La2Ni3Si6 (Cmcm)

The starting structure is that of La2Zn3Ge6 (Cmcm), with Zn replaced by Ni, and Ge replaced by Si.

Method
VASP relaxed the atoms and the lattice in PBE, with PBE PAW potentials (Si, Ni_pv, La), a 520 eV cutoff, Gaussian smearing of 0.1 eV and 5×5×5 k-points along the computed cell's own vectors. The spins are collinear and spin–orbit coupling is left out, so no moment has an orbital part. An atom's moment is the part within a sphere round it, so the atoms' moments needn't add up to the cell's.

Computing times, on virtual CPUs of a shared Intel Xeon server
Method | k-points | Work | Runs | Total CPU time
PBE (VASP) | 5×5×5 | 1 cell of 22 atoms, relaxed | 5 | 11 h
A total includes any relaxation, mostly from another method's geometry, and further runs for band edges, spin states, other properties or references, whose cells and meshes can differ.

The PBE formation energy is against the pure elements, each relaxed by the same method, and has no fitted corrections. In a test on known compounds, such values lay typically 0.05 eV per atom from measured enthalpies, and over 0.18 in one case of ten. It doesn't show whether the crystal is stable against other compounds.

Structure
The crystal is orthorhombic (Cmcm). Its 22-atom cell in JSON:
{"lattice_angstrom": [[0.0, 0.0, -5.5093], [-5.5248, 0.0, 0.0], [-2.7624, 12.6274, 0.0]], "species": ["Si", "Si", "Si", "Si", "Si", "Si", "Si", "Si", "Si", "Si", "Si", "Si", "Ni", "Ni", "Ni", "Ni", "Ni", "Ni", "La", "La", "La", "La"], "fractional": [[0.5205, 0.5684, 0.4063], [0.0205, 0.4316, 0.5937], [0.5205, 0.0253, 0.4063], [0.4795, 0.4316, 0.5937], [0.75, 0.9549, 0.0902], [0.0205, 0.9747, 0.5937], [0.25, 0.4469, 0.1062], [0.9795, 0.0253, 0.4063], [0.4795, 0.9747, 0.5937], [0.25, 0.0451, 0.9098], [0.75, 0.5531, 0.8938], [0.9795, 0.5684, 0.4063], [0.5, 0.2597, 0.0], [0.25, 0.3401, 0.3198], [0.0, 0.2597, 0.0], [0.75, 0.6599, 0.6802], [0.5, 0.7403, 0.0], [0.0, 0.7403, 0.0], [0.25, 0.896, 0.2081], [0.75, 0.3946, 0.2109], [0.25, 0.6054, 0.7891], [0.75, 0.104, 0.7919]]}

Spin moments in μB, in the same order of atoms:
PBE: 0.00 0.00 0.00 0.00 0.00 0.00 0.00 0.00 0.00 0.00 0.00 0.00 0.00 0.00 0.00 0.00 0.00 0.00 0.00 0.00 0.00 0.00

Results
Property | Method and value
Net spin moment of the 22-atom cell | PBE gives 0.00 μB
Formation energy | PBE gives −0.558 eV/atom
Volume | PBE gives 17.47 Å³ per atom

In PBE the state given has no atom with a moment of 0.1 μB or more, and no gap or one of under 0.1 eV. Its spins started with sizes of 1.5 μB on Ni. The crystal was first relaxed from a start with parallel spins, and two other patterns of signs were then tried at that geometry. Both ended with much the same moments as the first. An order that wasn't tried may lie lower. The relaxation kept the symmetry of the atoms and their starting spins. Any distortions of under 0.02 Å were then averaged out.